Relaxed structures: Ga2Al4Sb3As3

In Ga2Al4Sb3As3, every Ga atom was replaced by B or In. Each began in the structure of Ga2Al4Sb3As3, and the atoms and the lattice relaxed within its symmetry.

Ga2Al4Sb3As3 (P3m1), relaxed in r2SCAN (VASP):
{"group": "P3m1", "cell": {"a": 4.17, "c": 20.671}, "sites": [["Al", "1b", "1/3", "2/3", 0.002], ["Al", "1b", "1/3", "2/3", 0.6692], ["Al", "1c", "2/3", "1/3", 0.1585], ["Al", "1c", "2/3", "1/3", 0.4911], ["As", "1b", "1/3", "2/3", 0.122], ["As", "1b", "1/3", "2/3", 0.4551], ["As", "1c", "2/3", "1/3", 0.9654], ["Ga", "1b", "1/3", "2/3", 0.3356], ["Ga", "1c", "2/3", "1/3", 0.8459], ["Sb", "1b", "1/3", "2/3", 0.7985], ["Sb", "1c", "2/3", "1/3", 0.2881], ["Sb", "1c", "2/3", "1/3", 0.6207]]}

Ga2Al4Sb3As3 (P3m1), relaxed in optPBE-vdW (VASP):
{"group": "P3m1", "cell": {"a": 4.225, "c": 20.961}, "sites": [["Al", "1b", "1/3", "2/3", 0.0021], ["Al", "1b", "1/3", "2/3", 0.669], ["Al", "1c", "2/3", "1/3", 0.1586], ["Al", "1c", "2/3", "1/3", 0.4917], ["As", "1b", "1/3", "2/3", 0.1219], ["As", "1b", "1/3", "2/3", 0.4556], ["As", "1c", "2/3", "1/3", 0.9655], ["Ga", "1b", "1/3", "2/3", 0.3355], ["Ga", "1c", "2/3", "1/3", 0.8455], ["Sb", "1b", "1/3", "2/3", 0.7978], ["Sb", "1c", "2/3", "1/3", 0.2878], ["Sb", "1c", "2/3", "1/3", 0.621]]}

B2Al4Sb3As3 (P3m1), relaxed in PBEsol (Quantum ESPRESSO):
{"group": "P3m1", "cell": {"a": 3.931, "c": 19.929}, "sites": [["Al", "1b", "1/3", "2/3", 0.6769], ["Al", "1b", "1/3", "2/3", 0.9975], ["Al", "1c", "2/3", "1/3", 0.1643], ["Al", "1c", "2/3", "1/3", 0.4864], ["As", "1b", "1/3", "2/3", 0.1207], ["As", "1b", "1/3", "2/3", 0.442], ["As", "1c", "2/3", "1/3", 0.9531], ["B", "1b", "1/3", "2/3", 0.3359], ["B", "1c", "2/3", "1/3", 0.847], ["Sb", "1b", "1/3", "2/3", 0.8106], ["Sb", "1c", "2/3", "1/3", 0.2989], ["Sb", "1c", "2/3", "1/3", 0.6186]]}

B2Al4Sb3As3 (P3m1), relaxed in optPBE-vdW (VASP):
{"group": "P3m1", "cell": {"a": 3.994, "c": 20.184}, "sites": [["Al", "1b", "1/3", "2/3", 0.6761], ["Al", "1b", "1/3", "2/3", 0.9975], ["Al", "1c", "2/3", "1/3", 0.1638], ["Al", "1c", "2/3", "1/3", 0.4863], ["As", "1b", "1/3", "2/3", 0.1207], ["As", "1b", "1/3", "2/3", 0.4426], ["As", "1c", "2/3", "1/3", 0.9537], ["B", "1b", "1/3", "2/3", 0.3363], ["B", "1c", "2/3", "1/3", 0.8475], ["Sb", "1b", "1/3", "2/3", 0.8101], ["Sb", "1c", "2/3", "1/3", 0.2986], ["Sb", "1c", "2/3", "1/3", 0.6189]]}

In2Al4Sb3As3 (P3m1), relaxed in r2SCAN (VASP):
{"group": "P3m1", "cell": {"a": 4.262, "c": 21.245}, "sites": [["Al", "1b", "1/3", "2/3", 0.005], ["Al", "1b", "1/3", "2/3", 0.6658], ["Al", "1c", "2/3", "1/3", 0.1557], ["Al", "1c", "2/3", "1/3", 0.4947], ["As", "1b", "1/3", "2/3", 0.1217], ["As", "1b", "1/3", "2/3", 0.4614], ["As", "1c", "2/3", "1/3", 0.9712], ["In", "1b", "1/3", "2/3", 0.3369], ["In", "1c", "2/3", "1/3", 0.8467], ["Sb", "1b", "1/3", "2/3", 0.7908], ["Sb", "1c", "2/3", "1/3", 0.281], ["Sb", "1c", "2/3", "1/3", 0.621]]}

In2Al4Sb3As3 (P3m1), relaxed in PBEsol (Quantum ESPRESSO):
{"group": "P3m1", "cell": {"a": 4.25, "c": 21.15}, "sites": [["Al", "1b", "1/3", "2/3", 0.0049], ["Al", "1b", "1/3", "2/3", 0.6655], ["Al", "1c", "2/3", "1/3", 0.155], ["Al", "1c", "2/3", "1/3", 0.4943], ["As", "1b", "1/3", "2/3", 0.1222], ["As", "1b", "1/3", "2/3", 0.4615], ["As", "1c", "2/3", "1/3", 0.9716], ["In", "1b", "1/3", "2/3", 0.3371], ["In", "1c", "2/3", "1/3", 0.8475], ["Sb", "1b", "1/3", "2/3", 0.7909], ["Sb", "1c", "2/3", "1/3", 0.2808], ["Sb", "1c", "2/3", "1/3", 0.6209]]}

In2Al4Sb3As3 (P3m1), relaxed in LDA (GPAW):
{"group": "P3m1", "cell": {"a": 4.212, "c": 20.943}, "sites": [["Al", "1b", "1/3", "2/3", 0.0047], ["Al", "1b", "1/3", "2/3", 0.6657], ["Al", "1c", "2/3", "1/3", 0.1555], ["Al", "1c", "2/3", "1/3", 0.4941], ["As", "1b", "1/3", "2/3", 0.1222], ["As", "1b", "1/3", "2/3", 0.4612], ["As", "1c", "2/3", "1/3", 0.9712], ["In", "1b", "1/3", "2/3", 0.3369], ["In", "1c", "2/3", "1/3", 0.8471], ["Sb", "1b", "1/3", "2/3", 0.7912], ["Sb", "1c", "2/3", "1/3", 0.2813], ["Sb", "1c", "2/3", "1/3", 0.6209]]}

In2Al4Sb3As3 (P3m1), relaxed in optPBE-vdW (VASP):
{"group": "P3m1", "cell": {"a": 4.316, "c": 21.566}, "sites": [["Al", "1b", "1/3", "2/3", 0.0052], ["Al", "1b", "1/3", "2/3", 0.6655], ["Al", "1c", "2/3", "1/3", 0.1552], ["Al", "1c", "2/3", "1/3", 0.4949], ["As", "1b", "1/3", "2/3", 0.1218], ["As", "1b", "1/3", "2/3", 0.4617], ["As", "1c", "2/3", "1/3", 0.9717], ["In", "1b", "1/3", "2/3", 0.337], ["In", "1c", "2/3", "1/3", 0.8473], ["Sb", "1b", "1/3", "2/3", 0.7903], ["Sb", "1c", "2/3", "1/3", 0.2805], ["Sb", "1c", "2/3", "1/3", 0.6211]]}

In2Al4Sb3As3 (P3m1), held on the lattice of Ga2Al4Sb3As3, relaxed in r2SCAN (VASP):
{"group": "P3m1", "cell": {"a": 4.17, "c": 20.671}, "sites": [["Al", "1b", "1/3", "2/3", 0.0048], ["Al", "1b", "1/3", "2/3", 0.6654], ["Al", "1c", "2/3", "1/3", 0.1548], ["Al", "1c", "2/3", "1/3", 0.4939], ["As", "1b", "1/3", "2/3", 0.1222], ["As", "1b", "1/3", "2/3", 0.4623], ["As", "1c", "2/3", "1/3", 0.9723], ["In", "1b", "1/3", "2/3", 0.3375], ["In", "1c", "2/3", "1/3", 0.8476], ["Sb", "1b", "1/3", "2/3", 0.7905], ["Sb", "1c", "2/3", "1/3", 0.2803], ["Sb", "1c", "2/3", "1/3", 0.6205]]}

In2Al4Sb3As3 (P3m1), held on the lattice of Ga2Al4Sb3As3, relaxed in PBEsol (Quantum ESPRESSO):
{"group": "P3m1", "cell": {"a": 4.16, "c": 20.594}, "sites": [["Al", "1b", "1/3", "2/3", 0.0047], ["Al", "1b", "1/3", "2/3", 0.6652], ["Al", "1c", "2/3", "1/3", 0.1541], ["Al", "1c", "2/3", "1/3", 0.4936], ["As", "1b", "1/3", "2/3", 0.1227], ["As", "1b", "1/3", "2/3", 0.4623], ["As", "1c", "2/3", "1/3", 0.9728], ["In", "1b", "1/3", "2/3", 0.3375], ["In", "1c", "2/3", "1/3", 0.8481], ["Sb", "1b", "1/3", "2/3", 0.7905], ["Sb", "1c", "2/3", "1/3", 0.28], ["Sb", "1c", "2/3", "1/3", 0.6204]]}

In2Al4Sb3As3 (P3m1), held on the lattice of Ga2Al4Sb3As3, relaxed in optPBE-vdW (VASP):
{"group": "P3m1", "cell": {"a": 4.225, "c": 20.961}, "sites": [["Al", "1b", "1/3", "2/3", 0.005], ["Al", "1b", "1/3", "2/3", 0.6651], ["Al", "1c", "2/3", "1/3", 0.1544], ["Al", "1c", "2/3", "1/3", 0.494], ["As", "1b", "1/3", "2/3", 0.1223], ["As", "1b", "1/3", "2/3", 0.4625], ["As", "1c", "2/3", "1/3", 0.9727], ["In", "1b", "1/3", "2/3", 0.3376], ["In", "1c", "2/3", "1/3", 0.8479], ["Sb", "1b", "1/3", "2/3", 0.7901], ["Sb", "1c", "2/3", "1/3", 0.2799], ["Sb", "1c", "2/3", "1/3", 0.6206]]}
